Computed properties of GeSbSe3 (R3m)

GeSbSe3 was derived from GeSbTe3 (R3m) by replacing Te by Se.

We optimised the atoms and lattice with plane-wave rVV10 in our DFT code, keeping the symmetry. We then ran the hybrid HSE06 (our DFT code) on the result. For comparison we relaxed it with r2SCAN+rVV10 (our DFT code).

Computing times, on virtual CPUs of a shared AMD EPYC server
Method | k-points | One run
rVV10 (our DFT code) | 10×10×10 | 69 s on 1 CPU
r2SCAN+rVV10 (our DFT code) | 10×10×10 | 48 s on 1 CPU
SCAN+rVV10 (VASP) | 10×10×10 | not given
HSE06 (our DFT code) | 8×8×8 | 58 s on 8 CPUs
HSE03+SOC (our DFT code) | 8×8×8 | 5 min on 16 CPUs
One run is the wall time to compute the 5-atom cell from scratch, at fixed geometry with those k-points, plus any analysis of its bands, orbitals and charges, which differs between methods.

HSE06 tends to make a metal's bands too wide and its moments too large, so a GGA is often nearer to measurement. The density of states is a broadened average over interpolated bands, and can be 20% or more from the value at the Fermi level itself. The geometry comes from the rVV10 functional, which tends to make lattice constants too large, by up to about 3%.

data_GeSbSe3
_symmetry_space_group_name_H-M 'R3m'
_symmetry_Int_Tables_number 160
_cell_length_a 3.964
_cell_length_b 3.964
_cell_length_c 28.685
_cell_angle_alpha 90
_cell_angle_beta 90
_cell_angle_gamma 120
loop_
_atom_site_label
_atom_site_fract_x
_atom_site_fract_y
_atom_site_fract_z
Ge1 0 0 0.0009
Sb1 0 0 0.2002
Se1 0 0 0.382
Se2 0 0 0.5975
Se3 0 0 0.8084

At 0 K, rVV10 finds almost no stiffness against one strain, though rVV10 in the program VASP finds no imaginary vibration at the zone centre.

Property | Method and value
Formation energy (eV/atom) | rVV10 gives −0.199, r2SCAN+rVV10 gives −0.202
Volume per atom (Å³) | rVV10 gives 26.02, r2SCAN+rVV10 gives 24.67
Bulk modulus (GPa) | r2SCAN+rVV10 gives 36
Density of states at E_F (states/eV per atom) | rVV10 gives 0.66, HSE06 gives 0.60, r2SCAN+rVV10 gives 0.52
Shear modulus (GPa) | r2SCAN+rVV10 gives 10
Highest phonon at Γ (cm⁻¹) | rVV10 gives 211, r2SCAN+rVV10 gives 238

It has no band gap in rVV10, and the states at the Fermi level are mainly Se p. It has none in HSE06 or HSE03+SOC either.